KNaSb2O6 (R3)

KNaSb2O6 was built from NaNbO3 (R3c) by relaxing it anew from a structure of space group R-3, then replacing 50% of the Na by K in an ordered pattern, then replacing Nb by Sb.

How was it computed?
Quantum ESPRESSO relaxed the cell in PBE, with GBRV 1.5 ultrasoft PBE pseudopotentials, cutoffs of 45 Ry for the orbitals and 360 Ry for the density, and Gaussian smearing of 0.02 eV. That geometry also served for r2SCAN (VASP). A copy was also relaxed with the machine-learned potential SevenNet-0.

Computing times, on virtual CPUs of a shared server
Method | k-points | One run
PBE (Quantum ESPRESSO) | 5×5×5 | 3 min on 2 CPUs
r2SCAN (VASP) | 5×5×5 | not given
SevenNet-0 | n/a | under 1 s on 1 CPU
One run is the wall time to compute the 10-atom cell from scratch, at fixed geometry with those k-points, plus any analysis of its bands, orbitals and charges, which differs between methods.

Where are the atoms?
The crystal is trigonal (R3). Its primitive cell in JSON:
{"lattice_angstrom": [[2.7259, 1.5738, 5.9181], [-2.7259, 1.5738, 5.9181], [0.0, -3.1476, 5.9181]], "species": ["O", "O", "O", "O", "O", "O", "K", "Na", "Sb", "Sb"], "fractional": [[0.0488, 0.8132, 0.4391], [0.8132, 0.4391, 0.0488], [0.4391, 0.0488, 0.8132], [0.9694, 0.1642, 0.5572], [0.1642, 0.5572, 0.9694], [0.5572, 0.9694, 0.1642], [0.6394, 0.6394, 0.6394], [0.3717, 0.3717, 0.3717], [0.8351, 0.8351, 0.8351], [0.162, 0.162, 0.162]]}

What is known of its stability?
At 0 K, SevenNet-0 finds no imaginary vibration in a supercell of 80 atoms.

What does the calculation predict?
Property | Method and value
Band gap (eV) | PBE gives 2.57, r2SCAN gives 3.05
Formation energy (eV/atom) | PBE gives −1.559, SevenNet-0 gives −1.673
Volume per atom (Å³) | PBE gives 15.23, SevenNet-0 gives 15.41
Bulk modulus (GPa) | SevenNet-0 gives 38

In PBE the gap is indirect; the valence edge is mainly O p.